MoWCo8Pt2 (P-4m2)

MoWCo8Pt2 was modelled from MoCo4Pt (F-43m) by making a 1 + 1 superlattice of Mo and W (110) planes.

Method
Our DFT code relaxed the cell in r2SCAN, with our DFT code's soft PAW datasets, plane waves to 500 eV, Gaussian smearing of 0.1 eV. A copy was also relaxed with PBEsol (our DFT code) and the machine-learned potential PET-OMat-S.

Computing times, on virtual CPUs of a shared AMD EPYC server
Method | k-points | One run
r2SCAN (our DFT code) | 8×8×5 | 2.4 min on 2 CPUs
r2SCAN (VASP) | 8×8×5 | not given
PBEsol (our DFT code) | 8×8×5 | 2.4 min on 1 CPU
MVS (VASP) | 8×8×5 | not given
r2SCAN+rVV10 (our DFT code) | 8×8×5 | 91 s on 2 CPUs
PET-OMat-S | n/a | under 1 s on 1 CPU
PBEsol+DMFT (w2dynamics) | 8×8×6 | not given
One run is the wall time to compute the 12-atom cell from scratch, at fixed geometry with those k-points, plus any analysis of its bands, orbitals and charges, which differs between methods. DMFT's k-points and times are for primitive cells, which can have fewer atoms, and one run covers its bands and all the iterations of its loop.

r2SCAN tends to overstate a metal's moments. Bulk MoWCo8Pt2 (1 + 1 superlattice) was computed with parallel spins. At its relaxed geometry under PBEsol, one antiparallel start ends within 15 meV per magnetic atom, so the true order is left open. That test may not hold for r2SCAN, which finds much larger moments.

Properties
Property | Method and value
Formation energy (eV/atom) | PBEsol gives −0.054, PET-OMat-S gives −0.034
Spin moment per atom (μB) | PBEsol gives 0.45
Volume per atom (Å³) | PBEsol gives 11.60, PET-OMat-S gives 12.12
Bulk modulus (GPa) | PET-OMat-S gives 170

The force field EAM disagrees on the bulk modulus, giving 218 GPa. The hybrid HISS in our DFT code has no result, as its electronic state failed the program's own checks. The hybrid HSE06 in our DFT code has no result, as its electronic state failed the program's own checks. Dynamical mean-field theory (PBEsol+DMFT in w2dynamics; U = 7.3 eV and J = 0.88 eV on Co d; U = 3.2 eV and J = 0.53 eV on Mo d) describes the paramagnet at 600 K. Such results depend on U and J. The paramagnet is a Fermi liquid. It has a mass enhancement of 1.8 and no large unscreened d moment.

Stability
At 0 K, PET-OMat-S finds no imaginary vibration in a supercell of 48 atoms.

Structure
The crystal is tetragonal (P-4m2). Its primitive cell in extended XYZ format, in Å:
12
Lattice="0 4.7026 0 0 0 4.7026 6.6304 0 0" pbc="T T T"
Co 4.161 3.525 0
Co 0.829 1.179 2.351
Co 2.47 0 1.178
Co 5.801 2.351 3.523
Co 4.161 1.178 0
Co 0.829 3.523 2.351
Co 5.801 2.351 1.179
Co 2.47 0 3.525
W 0 0 0
Mo 3.315 2.351 2.351
Pt 1.652 2.351 0
Pt 4.978 0 2.351